Relaxed structures: Au2InSnSb2

In Au2InSnSb2, every Au atom was replaced by Cu or Ag. Each began in the structure of Au2InSnSb2, and the atoms and the lattice relaxed within its symmetry.

Au2InSnSb2 (R3m), relaxed in optB88-vdW (VASP):
{"group": "R3m", "cell": {"a": 4.741, "c": 24.421}, "sites": [["Au", "3a", 0, 0, 0.0043], ["Au", "3a", 0, 0, 0.4963], ["In", "3a", 0, 0, 0.1245], ["Sb", "3a", 0, 0, 0.6238], ["Sb", "3a", 0, 0, 0.8743], ["Sn", "3a", 0, 0, 0.3769]]}

Au2InSnSb2 (R3m), relaxed in OFR2 (VASP) (doubtful: it relaxed to a cell whose proportions differ from the given one's by over 8%):
{"group": "R3m", "cell": {"a": 4.494, "c": 25.957}, "sites": [["Au", "3a", 0, 0, 0.5072], ["Au", "3a", 0, 0, 0.9917], ["In", "3a", 0, 0, 0.8782], ["Sb", "3a", 0, 0, 0.129], ["Sb", "3a", 0, 0, 0.3735], ["Sn", "3a", 0, 0, 0.6204]]}

Au2InSnSb2 (R3m), relaxed in HISS (our DFT code) (doubtful: it relaxed to a cell whose proportions differ from the given one's by over 8%):
{"group": "R3m", "cell": {"a": 4.544, "c": 25.747}, "sites": [["Au", "3a", 0, 0, 0.0081], ["Au", "3a", 0, 0, 0.4935], ["In", "3a", 0, 0, 0.1227], ["Sb", "3a", 0, 0, 0.6292], ["Sb", "3a", 0, 0, 0.8678], ["Sn", "3a", 0, 0, 0.3787]]}

Au2InSnSb2 (R3m), relaxed in rev-vdW-DF2 (CP2K):
{"group": "R3m", "cell": {"a": 4.788, "c": 24.056}, "sites": [["Au", "3a", 0, 0, 0.0034], ["Au", "3a", 0, 0, 0.4972], ["In", "3a", 0, 0, 0.125], ["Sb", "3a", 0, 0, 0.6246], ["Sb", "3a", 0, 0, 0.873], ["Sn", "3a", 0, 0, 0.3768]]}

Cu2InSnSb2 (R3m), relaxed in OFR2 (VASP) (doubtful: it relaxed to a cell whose proportions differ from the given one's by over 8%):
{"group": "R3m", "cell": {"a": 4.323, "c": 24.845}, "sites": [["Cu", "3a", 0, 0, 0.0068], ["Cu", "3a", 0, 0, 0.4961], ["In", "3a", 0, 0, 0.1216], ["Sb", "3a", 0, 0, 0.6298], ["Sb", "3a", 0, 0, 0.8665], ["Sn", "3a", 0, 0, 0.3792]]}

Cu2InSnSb2 (R3m), relaxed in HSE06 (our DFT code):
{"group": "R3m", "cell": {"a": 4.76, "c": 20.84}, "sites": [["Cu", "3a", 0, 0, 0.0033], ["Cu", "3a", 0, 0, 0.4968], ["In", "3a", 0, 0, 0.8724], ["Sb", "3a", 0, 0, 0.1321], ["Sb", "3a", 0, 0, 0.3681], ["Sn", "3a", 0, 0, 0.6273]]}

Cu2InSnSb2 (R3m), relaxed in HISS (our DFT code) (doubtful: it relaxed to a cell whose proportions differ from the given one's by over 8%):
{"group": "R3m", "cell": {"a": 4.406, "c": 24.478}, "sites": [["Cu", "3a", 0, 0, 0.0064], ["Cu", "3a", 0, 0, 0.498], ["In", "3a", 0, 0, 0.1233], ["Sb", "3a", 0, 0, 0.6308], ["Sb", "3a", 0, 0, 0.8647], ["Sn", "3a", 0, 0, 0.3768]]}

Cu2InSnSb2 (R3m), relaxed in rev-vdW-DF2 (CP2K):
{"group": "R3m", "cell": {"a": 4.789, "c": 21.457}, "sites": [["Cu", "3a", 0, 0, 0.5026], ["Cu", "3a", 0, 0, 0.9975], ["In", "3a", 0, 0, 0.1263], ["Sb", "3a", 0, 0, 0.6303], ["Sb", "3a", 0, 0, 0.8683], ["Sn", "3a", 0, 0, 0.3749]]}

Ag2InSnSb2 (R3m), relaxed in optB88-vdW (VASP):
{"group": "R3m", "cell": {"a": 5.016, "c": 21.832}, "sites": [["Ag", "3a", 0, 0, 0.5024], ["Ag", "3a", 0, 0, 0.9976], ["In", "3a", 0, 0, 0.1293], ["Sb", "3a", 0, 0, 0.6341], ["Sb", "3a", 0, 0, 0.8655], ["Sn", "3a", 0, 0, 0.3711]]}

Ag2InSnSb2 (R3m), relaxed in HSE06 (our DFT code):
{"group": "R3m", "cell": {"a": 4.962, "c": 21.786}, "sites": [["Ag", "3a", 0, 0, 0.5025], ["Ag", "3a", 0, 0, 0.9975], ["In", "3a", 0, 0, 0.1293], ["Sb", "3a", 0, 0, 0.634], ["Sb", "3a", 0, 0, 0.8658], ["Sn", "3a", 0, 0, 0.3709]]}

Ag2InSnSb2 (R3m), relaxed in rev-vdW-DF2 (CP2K):
{"group": "R3m", "cell": {"a": 5.0, "c": 22.332}, "sites": [["Ag", "3a", 0, 0, 0.502], ["Ag", "3a", 0, 0, 0.9982], ["In", "3a", 0, 0, 0.1285], ["Sb", "3a", 0, 0, 0.6322], ["Sb", "3a", 0, 0, 0.8665], ["Sn", "3a", 0, 0, 0.3725]]}

Cu2InSnSb2 (R3m), held on the lattice of Au2InSnSb2, relaxed in PBEsol (our DFT code):
{"group": "R3m", "cell": {"a": 4.684, "c": 23.635}, "sites": [["Cu", "3a", 0, 0, 0.5042], ["Cu", "3a", 0, 0, 0.9981], ["In", "3a", 0, 0, 0.1243], ["Sb", "3a", 0, 0, 0.6286], ["Sb", "3a", 0, 0, 0.8686], ["Sn", "3a", 0, 0, 0.3761]]}

Cu2InSnSb2 (R3m), held on the lattice of Au2InSnSb2, relaxed in OFR2 (VASP) (doubtful: it relaxed to a cell whose proportions differ from the given one's by over 8%):
{"group": "R3m", "cell": {"a": 4.496, "c": 25.966}, "sites": [["Cu", "3a", 0, 0, 0.0131], ["Cu", "3a", 0, 0, 0.489], ["In", "3a", 0, 0, 0.122], ["Sb", "3a", 0, 0, 0.6389], ["Sb", "3a", 0, 0, 0.8578], ["Sn", "3a", 0, 0, 0.3792]]}

Cu2InSnSb2 (R3m), held on the lattice of Au2InSnSb2, relaxed in HSE06 (our DFT code):
{"group": "R3m", "cell": {"a": 4.724, "c": 23.746}, "sites": [["Cu", "3a", 0, 0, 0.0026], ["Cu", "3a", 0, 0, 0.4938], ["In", "3a", 0, 0, 0.8742], ["Sb", "3a", 0, 0, 0.1339], ["Sb", "3a", 0, 0, 0.3693], ["Sn", "3a", 0, 0, 0.6261]]}

Cu2InSnSb2 (R3m), held on the lattice of Au2InSnSb2, relaxed in HISS (our DFT code) (doubtful: it relaxed to a cell whose proportions differ from the given one's by over 8%):
{"group": "R3m", "cell": {"a": 4.535, "c": 25.979}, "sites": [["Cu", "3a", 0, 0, 0.0121], ["Cu", "3a", 0, 0, 0.4908], ["In", "3a", 0, 0, 0.1241], ["Sb", "3a", 0, 0, 0.6396], ["Sb", "3a", 0, 0, 0.8565], ["Sn", "3a", 0, 0, 0.3769]]}

Cu2InSnSb2 (R3m), held on the lattice of Au2InSnSb2, relaxed in rev-vdW-DF2 (CP2K):
{"group": "R3m", "cell": {"a": 4.787, "c": 24.064}, "sites": [["Cu", "3a", 0, 0, 0.002], ["Cu", "3a", 0, 0, 0.4954], ["In", "3a", 0, 0, 0.8754], ["Sb", "3a", 0, 0, 0.1321], ["Sb", "3a", 0, 0, 0.3712], ["Sn", "3a", 0, 0, 0.6238]]}
